Relaxed structures: Hf2Sn2S5Se3

One point defect at a time was put into Hf2Sn2S5Se3: Sn-on-S antisite (site 2 of 5); Se vacancy (site 1 of 3); Se vacancy (site 3 of 3). The perfect cell has 24 atoms. Its lattice was held, and the atoms relaxed.

A neutral Sn-on-S antisite (site 2 of 5) in Hf2Sn2S5Se3 (Pm), 24-atom cell, relaxed in r2SCAN+D3(BJ) (doubtful: the cells may differ in a second way, such as a distortion that only some of them made, so their differences needn't come from the stated change):
24
Lattice="6.3943 -3.6955 -0.031 -6.3943 -3.6955 0.031 0.0585 -3.6955 -12.2356" pbc="T T T"
Se -2.114 -9.209 -12.183
Se -2.114 -5.573 -12.183
S 1.101 -7.391 -12.095
S -5.228 -7.391 -11.916
Hf 2.128 -9.144 -10.667
Hf -0.945 -7.391 -10.664
Hf 2.128 -5.638 -10.667
Hf 5.366 -7.391 -10.644
S 3.266 -7.391 -9.227
Se 0.032 -9.234 -9.029
Se 0.032 -5.548 -9.029
Sn -3.161 -7.391 -8.131
S -1.117 -7.391 -6.329
S -4.185 -5.596 -6.317
S 2.209 -5.49 -6.348
S -1.057 -3.696 -6.219
Sn 4.304 -5.551 -4.786
Sn -2.09 -5.535 -4.755
Sn 1.079 -3.696 -4.785
Sn 1.091 -7.391 -4.674
S 0.014 -5.505 -3.299
S 0.014 -1.886 -3.299
Se 3.238 -3.696 -3.18
Se -3.115 -3.696 -3.11

A neutral Sn-on-S antisite (site 2 of 5) in Hf2Sn2S5Se3 (Pm), 24-atom cell, relaxed in rVV10 (doubtful: the cells may differ in a second way, such as a distortion that only some of them made, so their differences needn't come from the stated change):
24
Lattice="6.4974 -3.7566 -0.0368 -6.4974 -3.7566 0.0368 0.0711 -3.7566 -12.1457" pbc="T T T"
S 1.116 -7.513 -12.124
S -5.311 -7.513 -11.895
Hf 2.145 -9.281 -10.662
Hf -0.945 -7.513 -10.662
Hf 2.145 -5.745 -10.662
Hf 5.454 -7.513 -10.632
S 3.306 -7.513 -9.214
Se 0.026 -9.38 -8.992
Se 0.026 -5.647 -8.992
Sn -3.211 -7.513 -7.999
S -1.107 -7.513 -6.285
S -4.235 -5.682 -6.3
S 2.263 -5.588 -6.337
S -1.052 -3.757 -6.174
Sn -2.104 -5.622 -4.666
Sn 4.394 -5.648 -4.702
Sn 1.111 -3.757 -4.695
Sn 1.124 -7.513 -4.524
S 0.031 -5.59 -3.153
S 0.031 -1.924 -3.153
Se 3.307 -3.757 -3.05
Se -3.131 -3.757 -2.953
Se -2.229 -5.605 -0.034
Se -2.229 -1.908 -0.034

A neutral Se vacancy (site 1 of 3) in Hf2Sn2S5Se3 (Pm), 24-atom cell, relaxed in r2SCAN+D3(BJ):
23
Lattice="6.3943 -3.6955 -0.031 -6.3943 -3.6955 0.031 0.0585 -3.6955 -12.2356" pbc="T T T"
S -0.005 -7.391 -12.109
S -0.011 -3.696 -12.101
Hf 1.067 -9.239 -10.717
Hf -2.126 -7.391 -10.708
Hf 4.264 -7.391 -10.736
Hf 1.067 -5.543 -10.717
S -4.24 -7.391 -9.306
S 2.148 -7.391 -9.326
Se -1.067 -9.238 -9.119
Se -1.067 -5.544 -9.119
S 0.034 -7.391 -6.15
S 0.412 -3.696 -6.079
S 3.284 -5.562 -6.026
S -3.11 -5.525 -5.995
Sn 5.477 -5.696 -4.903
Sn -0.917 -5.391 -4.872
Sn 2.154 -7.391 -4.593
Sn 2.381 -3.696 -4.057
S 0.818 -5.714 -3.134
S 0.818 -1.678 -3.134
Se -2.055 -3.696 -3.04
Se 3.136 -5.539 -0.101
Se 3.136 -1.852 -0.101

A neutral Se vacancy (site 1 of 3) in Hf2Sn2S5Se3 (Pm), 24-atom cell, relaxed in rVV10:
23
Lattice="6.4974 -3.7566 -0.0368 -6.4974 -3.7566 0.0368 0.0711 -3.7566 -12.1457" pbc="T T T"
S 6.483 -7.513 -12.068
S -0.007 -7.513 -12.041
Hf 4.331 -7.513 -10.671
Hf 1.083 -9.391 -10.644
Hf -2.159 -7.513 -10.631
Hf 1.083 -5.635 -10.644
S -4.307 -7.513 -9.224
S 2.184 -7.513 -9.246
Se -1.088 -9.39 -9.024
Se -1.088 -5.636 -9.024
S 0.077 -7.513 -6.161
S 0.448 -3.757 -6.076
S -3.147 -5.636 -5.971
S 3.35 -5.634 -6.007
Sn 5.591 -5.786 -4.893
Sn -0.906 -5.484 -4.856
Sn 2.216 -7.513 -4.545
Sn 2.422 -3.757 -3.955
S 0.823 -5.823 -3.053
S 0.823 -1.69 -3.053
Se -2.058 -3.757 -2.959
Se 3.171 -5.629 -0.151
Se 3.171 -1.884 -0.151

A neutral Se vacancy (site 3 of 3) in Hf2Sn2S5Se3 (Pm), 24-atom cell, spin-polarized, relaxed in r2SCAN+D3(BJ):
23
Lattice="6.3943 -3.6955 -0.031 -6.3943 -3.6955 0.031 0.0585 -3.6955 -12.2356" pbc="T T T"
S 0.009 -7.374 -12.097
S 0.009 -3.713 -12.097
Hf 1.1 -9.239 -10.722
Hf 4.322 -7.418 -10.677
Hf 1.034 -5.543 -10.657
Hf -2.072 -7.364 -10.646
S 2.189 -7.369 -9.351
S -4.206 -7.413 -9.32
Se -1.017 -9.239 -9.093
Se -1.016 -5.543 -9.042
S 0.046 -7.387 -6.092
S -3.177 -5.543 -6.073
S 3.212 -5.543 -6.095
S 0.046 -3.699 -6.092
Sn 5.377 -5.543 -4.651
Sn 2.16 -7.391 -4.632
Sn -1.016 -5.543 -4.64
Sn 2.16 -3.696 -4.632
S 1.102 -5.543 -3.183
S 1.121 -1.848 -3.173
Se -2.09 -3.717 -3.006
Se 4.305 -3.674 -3.037
Se 3.194 -5.543 -0.068

A neutral Se vacancy (site 3 of 3) in Hf2Sn2S5Se3 (Pm), 24-atom cell, spin-polarized, relaxed in rVV10:
23
Lattice="6.4974 -3.7566 -0.0368 -6.4974 -3.7566 0.0368 0.0711 -3.7566 -12.1457" pbc="T T T"
S 0.011 -7.498 -12.031
S 0.011 -3.772 -12.031
Hf 1.124 -9.392 -10.655
Hf -2.097 -7.482 -10.566
Hf 4.401 -7.545 -10.603
Hf 1.048 -5.635 -10.586
S 2.234 -7.484 -9.281
S -4.263 -7.542 -9.245
Se -1.026 -9.392 -8.998
Se -1.025 -5.635 -8.936
S 0.052 -7.514 -6.097
S -3.222 -5.635 -6.081
S 3.276 -5.635 -6.102
S 0.052 -3.756 -6.097
Sn 2.204 -7.513 -4.597
Sn -1.025 -5.635 -4.616
Sn 5.47 -5.635 -4.611
Sn 2.204 -3.757 -4.597
S 1.119 -5.635 -3.114
S 1.146 -1.878 -3.096
Se 4.387 -3.723 -2.959
Se -2.111 -3.79 -2.922
Se 3.243 -5.635 -0.105
